Relaxed structures: La2FeAlO6

One point defect at a time was put into La2FeAlO6: Al vacancy; Fe vacancy; La vacancy. The perfect cell has 40 atoms. Its lattice was held, and the atoms relaxed.

A neutral Al vacancy in La2FeAlO6 (R-3), 40-atom cell, spin-polarized, relaxed in PBEsol (Quantum ESPRESSO):
{"group": "R-3", "cell": {"a": 10.952, "c": 13.202}, "sites": [["Al", "9d", 0, 0.5, 0.5], ["Fe", "3a", 0, 0, 0], ["Fe", "9e", 0, 0.5, 0], ["La", "6c", 0, 0, 0.2511], ["La", "18f", 0.0098, 0.5056, 0.2495], ["O", "18f", 0.0002, 0.7796, 0.2442], ["O", "18f", 0.0107, 0.7263, 0.745], ["O", "18f", 0.0482, 0.8774, 0.9131], ["O", "18f", 0.0743, 0.1821, 0.4126]]}

A neutral Fe vacancy in La2FeAlO6 (R-3), 40-atom cell, spin-polarized, relaxed in PBEsol (Quantum ESPRESSO):
39
Lattice="-5.4762 -3.1617 4.4007 5.4762 -3.1617 4.4007 0 6.3234 4.4007" pbc="T T T"
Al 2.73 -1.579 2.207
La -0.014 -0.01 3.061
O -1.143 -2.198 3.234
O 2.43 0.092 3.273
O -1.317 2.059 3.252
Fe -0.008 -3.16 4.407
Fe 2.73 1.583 4.407
O -1.519 -3.681 5.417
O 3.947 0.545 5.414
O -2.467 3.18 5.381
La 0.024 3.242 5.446
La 2.768 -1.65 5.453
La -2.822 -1.575 5.473
O 0.236 -1.562 5.468
O -1.524 0.611 5.543
O 1.252 1.044 5.533
O 3.823 -3.766 5.598
O -5.186 -1.417 5.579
O 1.347 5.208 5.591
Al 2.73 -4.74 6.607
Al -0.008 0.002 6.607
Al 5.469 0.002 6.607
O -1.362 -5.203 7.623
O 5.171 1.421 7.635
O -3.838 3.77 7.617
O -1.267 -1.039 7.681
O 1.509 -0.607 7.672
O -0.251 1.566 7.747
La 2.807 1.58 7.742
La -0.04 -3.238 7.768
O 2.452 -3.176 7.833
O -3.962 -0.541 7.8
La -2.783 1.654 7.761
O 1.504 3.685 7.797
Fe 2.73 -1.579 8.808
O -2.445 -0.088 9.941
O 1.302 -2.055 9.962
O 1.128 2.202 9.98
La -0.002 0.014 10.154

A neutral La vacancy in La2FeAlO6 (R-3), 40-atom cell, spin-polarized, relaxed in PBEsol (Quantum ESPRESSO):
{"group": "R3", "cell": {"a": 10.952, "c": 13.202}, "sites": [["Al", "3a", 0, 0, 0.4965], ["Al", "9b", 0.1699, 0.8299, 0.8351], ["Fe", "3a", 0, 0, 0.009], ["Fe", "9b", 0.0055, 0.5035, 0.9984], ["La", "3a", 0, 0, 0.7516], ["La", "9b", 0.1638, 0.8282, 0.5837], ["La", "9b", 0.1655, 0.3362, 0.0831], ["O", "9b", 0.0081, 0.7657, 0.2515], ["O", "9b", 0.0111, 0.7299, 0.7504], ["O", "9b", 0.0581, 0.3842, 0.9163], ["O", "9b", 0.0631, 0.892, 0.9111], ["O", "9b", 0.0675, 0.1735, 0.4252], ["O", "9b", 0.1132, 0.4347, 0.4152], ["O", "9b", 0.1649, 0.1022, 0.5833], ["O", "9b", 0.18, 0.0601, 0.0774]]}
